Relaxed structures: Ga7Te10

One point defect at a time was put into Ga7Te10: Ga vacancy (site 3 of 3); Te vacancy (site 2 of 5). The perfect cell has 34 atoms. Its lattice was held, and the atoms relaxed.

A neutral Te vacancy (site 2 of 5) in Ga7Te10 (R32), 34-atom cell, relaxed in r2SCAN (VASP):
{"group": "C2", "cell": {"a": 14.672, "b": 14.578, "c": 10.341, "beta": 90.52}, "sites": [["Ga", "4c", 0.0311, 0.3089, 0.8826], ["Ga", "4c", 0.047, 0.7875, 0.3443], ["Ga", "4c", 0.0675, 0.4971, 0.4265], ["Ga", "4c", 0.1322, 0.9769, 0.5793], ["Ga", "4c", 0.2164, 0.3732, 0.109], ["Ga", "4c", 0.2365, 0.6523, 0.1535], ["Ga", "4c", 0.239, 0.4097, 0.745], ["Te", "2b", 0, 0.0801, 0.5], ["Te", "4c", 0.0661, 0.6241, 0.2374], ["Te", "4c", 0.0942, 0.9074, 0.1765], ["Te", "4c", 0.0991, 0.3395, 0.2991], ["Te", "4c", 0.1255, 0.466, 0.928], ["Te", "4c", 0.1269, 0.7952, 0.5766], ["Te", "4c", 0.155, 0.251, 0.6976], ["Te", "4c", 0.1608, 0.0004, 0.8329], ["Te", "4c", 0.2228, 0.5322, 0.5561], ["Te", "4c", 0.23, 0.7042, 0.9146]]}

A neutral Te vacancy (site 2 of 5) in Ga7Te10 (R32), 34-atom cell, relaxed in PBEsol (GPAW):
{"group": "C2", "cell": {"a": 14.424, "b": 14.262, "c": 10.142, "beta": 90.91}, "sites": [["Ga", "4c", 0.0308, 0.3049, 0.8802], ["Ga", "4c", 0.0444, 0.7875, 0.3412], ["Ga", "4c", 0.0675, 0.4954, 0.4257], ["Ga", "4c", 0.1322, 0.9794, 0.5786], ["Ga", "4c", 0.2177, 0.3721, 0.1094], ["Ga", "4c", 0.2338, 0.6509, 0.1526], ["Ga", "4c", 0.2404, 0.4127, 0.746], ["Te", "2b", 0, 0.0882, 0.5], ["Te", "4c", 0.0606, 0.621, 0.2297], ["Te", "4c", 0.0903, 0.9104, 0.1689], ["Te", "4c", 0.1028, 0.3333, 0.3049], ["Te", "4c", 0.1219, 0.4683, 0.9293], ["Te", "4c", 0.1312, 0.7941, 0.5748], ["Te", "4c", 0.1561, 0.0008, 0.8372], ["Te", "4c", 0.1569, 0.2505, 0.6913], ["Te", "4c", 0.223, 0.5403, 0.557], ["Te", "4c", 0.2268, 0.6999, 0.908]]}
